Relaxed structures: Ti3AlC

In Ti3AlC, one Ti atom in 21 was replaced by Sb or Au. All runs used one cell of 35 atoms, in which the atoms and the lattice relaxed.

Ti3AlC (started in C2/m), relaxed in r2SCAN+D3(BJ)+SOC:
{"group": "R-3m", "cell": {"a": 5.864, "c": 7.178}, "sites": [["Al", "3a", 0, 0, 0], ["C", "3b", 0, 0, 0.5], ["Ti", "9e", 0, 0.5, 0]]}

Sb substituting for Ti in Ti3AlC (C2/m), 1 in 21, relaxed in r2SCAN:
35
Lattice="4.1745 4.1945 -4.181 8.3559 -4.1893 0.012 -0.0064 -8.3796 -4.1781" pbc="T T T"
Ti 6.268 -8.373 -6.255
C 6.229 -6.279 -6.264
C 10.296 -6.295 -6.264
Ti 8.29 -6.196 -6.319
Ti 10.603 -4.175 -6.286
Sb 4.171 -2.091 -6.269
C 6.402 -2.076 -6.262
Ti 10.497 -8.395 -6.238
Ti 4.142 -6.324 -6.167
Ti 6.095 -4.196 -6.24
Ti 8.408 -2.175 -6.207
Al 8.363 -8.283 -4.273
Ti 6.406 -10.48 -4.188
Ti 1.953 -6.3 -4.189
Ti 6.262 -6.283 -4.172
Al 8.359 -4.188 -4.196
Ti 2.214 -2.076 -4.167
Ti 6.117 -2.085 -4.156
Ti 10.578 -2.102 -4.176
Al 8.352 0.004 -4.174
Ti 6.126 2.111 -4.172
Al 4.164 -8.378 -4.149
Al 4.16 -4.282 -4.072
Al 4.185 0.064 -4.09
Ti 8.381 -6.241 -2.178
Ti 8.353 -2.098 -2.195
C 6.294 -6.286 -2.081
Ti 2.026 -4.171 -2.107
Ti 6.255 -4.192 -2.09
C 2.106 -2.088 -2.082
C 6.265 -2.093 -2.083
C 10.424 -2.098 -2.085
Ti 2.087 0.002 -2.089
Ti 4.177 -2.087 -1.971
Al 8.344 -4.25 -0.077

Sb substituting for Ti in Ti3AlC (C2/m), 1 in 21, relaxed in PBEsol:
35
Lattice="4.151 4.1664 -4.1541 8.3071 -4.1613 0.0101 -0.0047 -8.3219 -4.1479" pbc="T T T"
Ti 8.246 -6.155 -6.28
Ti 6.229 -8.317 -6.214
Ti 10.438 -8.338 -6.202
C 6.195 -6.238 -6.22
C 10.249 -6.248 -6.22
Ti 6.073 -4.169 -6.199
Ti 10.531 -4.143 -6.244
Ti 8.358 -2.158 -6.162
Sb 4.148 -2.076 -6.226
C 6.355 -2.065 -6.223
Ti 4.121 -6.277 -6.128
Al 8.319 -8.221 -4.253
Ti 6.366 -10.403 -4.159
Ti 1.95 -6.253 -4.162
Al 8.313 -4.161 -4.171
Al 4.14 -8.319 -4.118
Ti 6.226 -6.24 -4.144
Ti 2.196 -2.065 -4.136
Ti 6.087 -2.077 -4.129
Ti 10.508 -2.089 -4.15
Al 8.304 0.004 -4.147
Al 4.161 0.066 -4.06
Ti 6.101 2.098 -4.145
Al 4.134 -4.259 -4.036
Ti 8.331 -6.202 -2.16
Ti 8.304 -2.082 -2.182
C 6.258 -6.241 -2.068
Ti 6.224 -4.163 -2.075
Ti 2.015 -4.142 -2.086
C 2.093 -2.074 -2.067
C 6.229 -2.079 -2.07
C 10.365 -2.084 -2.074
Ti 2.075 0.002 -2.075
Ti 4.153 -2.076 -1.959
Al 8.296 -4.224 -0.08

Sb substituting for Ti in Ti3AlC (C2/m), 1 in 21, relaxed in r2SCAN+D3(BJ)+SOC:
35
Lattice="4.1524 4.1725 -4.1591 8.3105 -4.1674 0.0109 -0.0057 -8.3354 -4.1552" pbc="T T T"
Ti 8.248 -6.162 -6.287
Ti 10.546 -4.153 -6.254
Ti 10.444 -8.351 -6.207
Ti 6.236 -8.329 -6.222
C 10.246 -6.261 -6.23
C 6.198 -6.247 -6.231
Ti 6.063 -4.174 -6.205
Ti 8.361 -2.164 -6.173
Sb 4.149 -2.08 -6.235
C 6.363 -2.065 -6.23
Ti 4.121 -6.293 -6.132
Al 8.321 -8.239 -4.252
Ti 6.375 -10.424 -4.166
Ti 1.943 -6.268 -4.167
Ti 6.228 -6.25 -4.15
Al 8.315 -4.166 -4.176
Ti 10.522 -2.092 -4.154
Al 8.307 0.004 -4.152
Ti 6.093 2.101 -4.15
Al 4.141 -8.333 -4.125
Ti 2.203 -2.064 -4.144
Ti 6.082 -2.076 -4.135
Al 4.163 0.063 -4.069
Al 4.136 -4.26 -4.049
Ti 8.335 -6.206 -2.169
Ti 8.307 -2.088 -2.189
C 6.258 -6.253 -2.07
Ti 6.221 -4.17 -2.079
Ti 2.012 -4.149 -2.094
C 2.095 -2.078 -2.071
C 6.231 -2.082 -2.073
C 10.367 -2.086 -2.075
Ti 2.076 0.002 -2.078
Ti 4.155 -2.076 -1.956
Al 8.299 -4.227 -0.076

Sb substituting for Ti in Ti3AlC (C2/m), 1 in 21, relaxed in HSE06:
35
Lattice="4.1503 4.1698 -4.1577 8.319 -4.171 0.0171 -0.0057 -8.3364 -4.1603" pbc="T T T"
Ti 8.239 -6.163 -6.285
Ti 10.567 -4.161 -6.252
Ti 10.45 -8.355 -6.196
Ti 6.248 -8.332 -6.222
C 10.23 -6.269 -6.224
C 6.194 -6.25 -6.23
Ti 6.048 -4.176 -6.205
Ti 8.376 -2.174 -6.172
Sb 4.148 -2.083 -6.237
C 6.385 -2.068 -6.233
Ti 4.116 -6.295 -6.133
Al 8.323 -8.238 -4.254
Ti 6.389 -10.437 -4.164
Ti 1.937 -6.271 -4.17
Al 8.319 -4.168 -4.17
Ti 10.539 -2.095 -4.151
Al 4.146 -8.339 -4.129
Ti 6.232 -6.253 -4.15
Ti 2.209 -2.065 -4.146
Ti 6.075 -2.07 -4.136
Al 8.31 0 -4.148
Al 4.163 0.063 -4.058
Ti 6.082 2.094 -4.146
Al 4.141 -4.269 -4.046
Ti 8.349 -6.212 -2.166
Ti 8.313 -2.097 -2.177
C 6.271 -6.257 -2.069
Ti 2.014 -4.152 -2.103
Ti 6.217 -4.174 -2.077
C 2.1 -2.078 -2.068
C 6.235 -2.085 -2.069
C 10.371 -2.092 -2.07
Ti 2.076 0 -2.078
Ti 4.157 -2.073 -1.962
Al 8.307 -4.233 -0.081

Au substituting for Ti in Ti3AlC (C2/m), 1 in 21, relaxed in r2SCAN:
35
Lattice="4.1642 4.1778 -4.175 8.332 -4.1774 0.0039 -0.0008 -8.3524 -4.1726" pbc="T T T"
Ti 6.253 -8.353 -6.252
C 6.249 -6.262 -6.259
C 10.375 -6.264 -6.257
Ti 8.325 -6.241 -6.293
Ti 10.47 -4.162 -6.268
Au 4.164 -2.087 -6.261
C 6.285 -2.087 -6.26
Ti 10.453 -8.363 -6.244
Ti 4.166 -6.291 -6.222
Ti 6.189 -4.189 -6.249
Ti 8.335 -2.11 -6.225
Ti 6.315 -10.445 -4.184
Al 4.161 -8.353 -4.164
Al 8.33 -8.32 -4.207
Ti 2.028 -6.258 -4.184
Ti 6.248 -6.264 -4.171
Al 8.335 -4.176 -4.179
Ti 2.136 -2.094 -4.162
Ti 6.18 -2.084 -4.159
Ti 10.476 -2.083 -4.173
Al 8.33 0.001 -4.172
Ti 6.185 2.084 -4.171
Al 4.166 -4.209 -4.135
Al 4.164 0.016 -4.146
C 6.246 -6.266 -2.083
Ti 8.33 -6.238 -2.12
Ti 2.043 -4.166 -2.099
Ti 6.243 -4.176 -2.09
C 2.082 -2.088 -2.084
C 6.248 -2.088 -2.085
Ti 8.334 -2.097 -2.142
C 10.414 -2.088 -2.085
Ti 2.082 0 -2.087
Ti 4.162 -2.08 -2.027
Al 8.333 -4.193 -0.023

Au substituting for Ti in Ti3AlC (C2/m), 1 in 21, relaxed in PBEsol:
35
Lattice="4.1362 4.1521 -4.1494 8.2753 -4.1514 0.0037 -0.0007 -8.3004 -4.1463" pbc="T T T"
Ti 8.271 -6.199 -6.256
Ti 6.21 -8.301 -6.214
Ti 10.379 -8.311 -6.206
Ti 4.137 -6.252 -6.181
C 6.207 -6.225 -6.22
C 10.309 -6.225 -6.218
Ti 6.15 -4.164 -6.21
Ti 10.397 -4.135 -6.23
Au 4.136 -2.074 -6.222
C 6.238 -2.073 -6.222
Ti 8.277 -2.1 -6.184
Ti 6.27 -10.378 -4.158
Al 8.275 -8.266 -4.184
Ti 2.016 -6.218 -4.159
Al 8.28 -4.151 -4.155
Al 4.131 -8.299 -4.136
Ti 6.206 -6.225 -4.145
Al 4.136 -4.184 -4.107
Ti 2.12 -2.082 -4.136
Ti 6.141 -2.073 -4.133
Ti 10.405 -2.071 -4.148
Al 4.136 0.016 -4.121
Al 8.274 0.001 -4.147
Ti 6.143 2.073 -4.145
C 6.204 -6.226 -2.071
Ti 8.274 -6.198 -2.109
Ti 2.032 -4.139 -2.084
Ti 6.201 -4.15 -2.076
C 2.068 -2.074 -2.071
C 6.206 -2.075 -2.072
Ti 8.277 -2.083 -2.133
Ti 2.068 0.001 -2.074
C 2.069 2.075 -2.077
Ti 4.134 -2.067 -2.011
Al 8.276 -4.166 -0.024

Au substituting for Ti in Ti3AlC (C2/m), 1 in 21, relaxed in r2SCAN+D3(BJ)+SOC:
35
Lattice="4.1403 4.1566 -4.1536 8.2848 -4.1565 0.0043 -0.0006 -8.3098 -4.1509" pbc="T T T"
Ti 8.281 -6.206 -6.262
Ti 6.219 -8.311 -6.22
Ti 10.395 -8.321 -6.212
Ti 4.142 -6.263 -6.186
C 6.216 -6.231 -6.227
C 10.319 -6.233 -6.225
Ti 6.151 -4.168 -6.216
Ti 10.414 -4.14 -6.236
Au 4.14 -2.076 -6.228
C 6.246 -2.076 -6.228
Ti 8.285 -2.102 -6.191
Ti 6.284 -10.391 -4.162
Al 8.285 -8.278 -4.186
Ti 2.014 -6.226 -4.163
Al 8.288 -4.155 -4.159
Ti 10.421 -2.073 -4.152
Al 8.283 0.001 -4.151
Al 4.137 -8.31 -4.14
Ti 6.212 -6.233 -4.149
Al 4.14 -4.188 -4.113
Ti 2.127 -2.082 -4.141
Ti 6.141 -2.074 -4.137
Al 4.14 0.014 -4.126
Ti 6.145 2.074 -4.15
C 6.209 -6.234 -2.072
Ti 8.283 -6.202 -2.112
Ti 6.206 -4.154 -2.079
Ti 2.03 -4.144 -2.087
C 2.07 -2.077 -2.074
C 6.213 -2.078 -2.074
Ti 8.287 -2.087 -2.137
C 10.355 -2.078 -2.074
Ti 2.07 0 -2.076
Ti 4.139 -2.069 -2.011
Al 8.285 -4.17 -0.022

Au substituting for Ti in Ti3AlC (C2/m), 1 in 21, relaxed in HSE06:
35
Lattice="4.1461 4.1573 -4.1529 8.2967 -4.156 0.0058 -0.0023 -8.311 -4.1515" pbc="T T T"
Ti 8.285 -6.216 -6.261
Ti 6.228 -8.312 -6.221
Ti 10.402 -8.322 -6.207
Ti 4.146 -6.257 -6.203
C 6.219 -6.232 -6.226
C 10.325 -6.232 -6.223
Ti 6.171 -4.169 -6.219
Ti 10.415 -4.139 -6.231
Au 4.145 -2.076 -6.228
C 6.261 -2.076 -6.227
Ti 8.302 -2.093 -6.19
Ti 6.281 -10.395 -4.162
Al 8.29 -8.277 -4.18
Ti 2.023 -6.224 -4.164
Al 8.298 -4.154 -4.151
Al 4.143 -8.311 -4.146
Ti 6.22 -6.233 -4.149
Al 4.151 -4.188 -4.118
Ti 2.12 -2.086 -4.139
Ti 6.159 -2.071 -4.135
Ti 10.427 -2.067 -4.149
Al 4.144 0.014 -4.126
Al 8.294 0.001 -4.149
Ti 6.162 2.07 -4.15
C 6.222 -6.234 -2.072
Ti 8.294 -6.209 -2.094
Ti 6.212 -4.153 -2.076
Ti 2.039 -4.144 -2.09
C 2.073 -2.076 -2.073
C 6.221 -2.077 -2.073
Ti 8.298 -2.087 -2.12
Ti 2.073 0.001 -2.076
C 2.073 2.077 -2.079
Ti 4.145 -2.067 -2.026
Al 8.299 -4.168 -0.02
